Relaxed structures: CaAu2ZrSn2

In CaAu2ZrSn2, every Au atom was replaced by Cu or Pd. Each began in the structure of CaAu2ZrSn2, and the atoms and the lattice relaxed within its symmetry.

CaCu2ZrSn2 (R3m), held on the lattice of CaAu2ZrSn2, relaxed in PBE (VASP):
{"group": "R3m", "cell": {"a": 4.678, "c": 23.272}, "sites": [["Ca", "3a", 0, 0, 0.7492], ["Cu", "3a", 0, 0, 0.1344], ["Cu", "3a", 0, 0, 0.6198], ["Sn", "3a", 0, 0, 0.5042], ["Sn", "3a", 0, 0, 0.9936], ["Zr", "3a", 0, 0, 0.2488]]}
